Relaxed structures: Mg2Au4AgZn

In Mg2Au4AgZn, one Mg atom in 8 (14-fold site) was replaced by Cu or In. All runs used one cell of 32 atoms, in which the atoms and the lattice relaxed.

Mg2Au4AgZn (P4/mmm), relaxed in r2SCAN (doubtful: the k-mesh, or the interpolation on it, may be too coarse):
{"group": "P4/mmm", "cell": {"a": 4.331, "c": 7.211}, "sites": [["Ag", "1b", 0, 0, 0.5], ["Au", "4i", 0, 0.5, 0.2361], ["Mg", "1a", 0, 0, 0], ["Mg", "1d", 0.5, 0.5, 0.5], ["Zn", "1c", 0.5, 0.5, 0]]}

Mg2Au4AgZn (P4/mmm), relaxed in PBEsol (doubtful: the k-mesh, or the interpolation on it, may be too coarse):
{"group": "P4/mmm", "cell": {"a": 4.289, "c": 7.203}, "sites": [["Ag", "1b", 0, 0, 0.5], ["Au", "4i", 0, 0.5, 0.2373], ["Mg", "1a", 0, 0, 0], ["Mg", "1d", 0.5, 0.5, 0.5], ["Zn", "1c", 0.5, 0.5, 0]]}

Mg2Au4AgZn (P4/mmm), relaxed in HSE06 (doubtful: the k-mesh, or the interpolation on it, may be too coarse):
{"group": "P4/mmm", "cell": {"a": 4.353, "c": 7.232}, "sites": [["Ag", "1b", 0, 0, 0.5], ["Au", "4i", 0, 0.5, 0.2362], ["Mg", "1a", 0, 0, 0], ["Mg", "1d", 0.5, 0.5, 0.5], ["Zn", "1c", 0.5, 0.5, 0]]}

Mg2Au4AgZn (P4/mmm), relaxed in HSE12s (doubtful: the k-mesh, or the interpolation on it, may be too coarse):
{"group": "P4/mmm", "cell": {"a": 4.366, "c": 7.215}, "sites": [["Ag", "1b", 0, 0, 0.5], ["Au", "4i", 0, 0.5, 0.236], ["Mg", "1a", 0, 0, 0], ["Mg", "1d", 0.5, 0.5, 0.5], ["Zn", "1c", 0.5, 0.5, 0]]}

Cu substituting for Mg (14-fold site) in Mg2Au4AgZn (P4/mmm), 1 in 8, relaxed in r2SCAN (doubtful: the k-mesh, or the interpolation on it, may be too coarse):
{"group": "I4/mmm", "cell": {"a": 8.606, "c": 14.469}, "sites": [["Ag", "8h", 0.2494, 0.2494, 0.5], ["Au", "16n", 0, 0.2447, 0.3701], ["Au", "16n", 0, 0.2519, 0.1313], ["Cu", "2b", 0, 0, 0.5], ["Mg", "2a", 0, 0, 0], ["Mg", "4c", 0, 0.5, 0], ["Mg", "8f", 0.25, 0.25, 0.25], ["Zn", "4d", 0, 0.5, 0.25], ["Zn", "4e", 0, 0, 0.2474]]}

Cu substituting for Mg (14-fold site) in Mg2Au4AgZn (P4/mmm), 1 in 8, relaxed in PBEsol (doubtful: the k-mesh, or the interpolation on it, may be too coarse):
{"group": "I4/mmm", "cell": {"a": 8.511, "c": 14.477}, "sites": [["Ag", "8h", 0.2498, 0.2498, 0.5], ["Au", "16n", 0, 0.2444, 0.371], ["Au", "16n", 0, 0.2519, 0.1309], ["Cu", "2b", 0, 0, 0.5], ["Mg", "2a", 0, 0, 0], ["Mg", "4c", 0, 0.5, 0], ["Mg", "8f", 0.25, 0.25, 0.25], ["Zn", "4d", 0, 0.5, 0.25], ["Zn", "4e", 0, 0, 0.2477]]}

Cu substituting for Mg (14-fold site) in Mg2Au4AgZn (P4/mmm), 1 in 8, relaxed in HSE06 (doubtful: the k-mesh, or the interpolation on it, may be too coarse):
{"group": "I4/mmm", "cell": {"a": 8.625, "c": 14.601}, "sites": [["Ag", "8h", 0.2491, 0.2491, 0.5], ["Au", "16n", 0, 0.2456, 0.3697], ["Au", "16n", 0, 0.2514, 0.1311], ["Cu", "2b", 0, 0, 0.5], ["Mg", "2a", 0, 0, 0], ["Mg", "4c", 0, 0.5, 0], ["Mg", "8f", 0.25, 0.25, 0.25], ["Zn", "4d", 0, 0.5, 0.25], ["Zn", "4e", 0, 0, 0.248]]}

Cu substituting for Mg (14-fold site) in Mg2Au4AgZn (P4/mmm), 1 in 8, relaxed in HSE12s (doubtful: the k-mesh, or the interpolation on it, may be too coarse):
{"group": "I4/mmm", "cell": {"a": 8.645, "c": 14.59}, "sites": [["Ag", "8h", 0.2488, 0.2488, 0.5], ["Au", "16n", 0, 0.246, 0.3695], ["Au", "16n", 0, 0.2513, 0.131], ["Cu", "2b", 0, 0, 0.5], ["Mg", "2a", 0, 0, 0], ["Mg", "4c", 0, 0.5, 0], ["Mg", "8f", 0.25, 0.25, 0.25], ["Zn", "4d", 0, 0.5, 0.25], ["Zn", "4e", 0, 0, 0.2482]]}

In substituting for Mg (14-fold site) in Mg2Au4AgZn (P4/mmm), 1 in 8, relaxed in r2SCAN (doubtful: the k-mesh, or the interpolation on it, may be too coarse):
{"group": "I4/mmm", "cell": {"a": 8.721, "c": 14.344}, "sites": [["Ag", "8h", 0.2493, 0.2493, 0], ["Au", "16n", 0, 0.2494, 0.1313], ["Au", "16n", 0, 0.253, 0.3659], ["In", "2b", 0, 0, 0.5], ["Mg", "2a", 0, 0, 0], ["Mg", "4c", 0, 0.5, 0], ["Mg", "8f", 0.25, 0.25, 0.25], ["Zn", "4d", 0, 0.5, 0.25], ["Zn", "4e", 0, 0, 0.248]]}

In substituting for Mg (14-fold site) in Mg2Au4AgZn (P4/mmm), 1 in 8, relaxed in PBEsol (doubtful: the k-mesh, or the interpolation on it, may be too coarse):
{"group": "I4/mmm", "cell": {"a": 8.636, "c": 14.314}, "sites": [["Ag", "8h", 0.2492, 0.2492, 0], ["Au", "16n", 0, 0.2495, 0.131], ["Au", "16n", 0, 0.2526, 0.3667], ["In", "2b", 0, 0, 0.5], ["Mg", "2a", 0, 0, 0], ["Mg", "4c", 0, 0.5, 0], ["Mg", "8f", 0.25, 0.25, 0.25], ["Zn", "4d", 0, 0.5, 0.25], ["Zn", "4e", 0, 0, 0.2483]]}

In substituting for Mg (14-fold site) in Mg2Au4AgZn (P4/mmm), 1 in 8, relaxed in HSE06 (doubtful: the k-mesh, or the interpolation on it, may be too coarse):
{"group": "I4/mmm", "cell": {"a": 8.761, "c": 14.38}, "sites": [["Ag", "8h", 0.2492, 0.2492, 0], ["Au", "16n", 0, 0.2497, 0.1315], ["Au", "16n", 0, 0.2525, 0.3662], ["In", "2b", 0, 0, 0.5], ["Mg", "2a", 0, 0, 0], ["Mg", "4c", 0, 0.5, 0], ["Mg", "8f", 0.25, 0.25, 0.25], ["Zn", "4d", 0, 0.5, 0.25], ["Zn", "4e", 0, 0, 0.248]]}

In substituting for Mg (14-fold site) in Mg2Au4AgZn (P4/mmm), 1 in 8, relaxed in HSE12s (doubtful: the k-mesh, or the interpolation on it, may be too coarse):
{"group": "I4/mmm", "cell": {"a": 8.78, "c": 14.364}, "sites": [["Ag", "8h", 0.2492, 0.2492, 0], ["Au", "16n", 0, 0.2498, 0.1316], ["Au", "16n", 0, 0.2524, 0.3662], ["In", "2b", 0, 0, 0.5], ["Mg", "2a", 0, 0, 0], ["Mg", "4c", 0, 0.5, 0], ["Mg", "8f", 0.25, 0.25, 0.25], ["Zn", "4d", 0, 0.5, 0.25], ["Zn", "4e", 0, 0, 0.2479]]}
